ZrAu5P (P4/mmm)

ZrAu5P was built from ZrIr5P (P4/mmm) by replacing Ir by Au.

Method
Our DFT code relaxed the cell in r2SCAN, with our DFT code's soft PAW datasets, plane waves to 500 eV, Gaussian smearing of 0.1 eV. A copy was also relaxed with the hybrid HSE06 (our DFT code), PBEsol (our DFT code) and the machine-learned potential PET-MAD-S 1.6.

Computing times, on virtual CPUs of a shared AMD EPYC server
Method | k-points | One run
r2SCAN (our DFT code) | 9×9×6 | 57 s on 1 CPU
r2SCAN (VASP) | 9×9×6 | not given
PBEsol (our DFT code) | 9×9×6 | 34 s on 1 CPU
r2SCAN+SOC (our DFT code) | 9×9×6 | 64 s on 2 CPUs
HSE06 (our DFT code) | 7×7×5 | 42 s on 6 CPUs
PET-MAD-S 1.6 | n/a | under 1 s on 1 CPU
One run is the wall time to compute the 7-atom cell from scratch, at fixed geometry with those k-points, plus any analysis of its bands, orbitals and charges, which differs between methods.

A machine-learned potential finds that this structure, once disturbed, distorts and gains at least 168 meV per atom. The formation energy's elemental references include orthorhombic P. HSE06 tends to make a metal's bands too wide and its moments too large, so a GGA is often nearer to measurement. The density of states is a broadened average over interpolated bands, and can be 20% or more from the value at the Fermi level itself.

Structure
The crystal is tetragonal (P4/mmm). Its primitive cell in extended XYZ format, in Å:
7
Lattice="4.1852 0 0 0 4.1852 0 0 0 7.4705" pbc="T T T"
P 2.093 2.093 3.735
Zr 0 0 0
Au 2.093 2.093 0
Au 0 2.093 2.068
Au 0 2.093 5.403
Au 2.093 0 2.068
Au 2.093 0 5.403

Properties
Formation energy (eV/atom): r2SCAN gives −0.098, HSE06 gives −0.042, PBEsol gives −0.128, PET-MAD-S 1.6 gives −0.072
Volume per atom (Å³): r2SCAN gives 18.69, HSE06 gives 18.66, PBEsol gives 18.14, PET-MAD-S 1.6 gives 18.73
Bulk modulus (GPa): HSE06 gives 122, PBEsol gives 137, PET-MAD-S 1.6 gives 115
Density of states at E_F (states/eV per atom): r2SCAN gives 0.54, HSE06 gives 0.45, PBEsol gives 0.58
Highest phonon at Γ (cm⁻¹): HSE06 gives 184, PBEsol gives 213, PET-MAD-S 1.6 gives 177

It has no band gap in r2SCAN, and the states at the Fermi level are mainly Zr d and Au d. It has none in HSE06 either.

Stability
At 0 K, PBEsol finds no imaginary vibration at the zone centre, though HSE06 finds it unstable, with imaginary vibration at the zone centre (down to 78i cm⁻¹).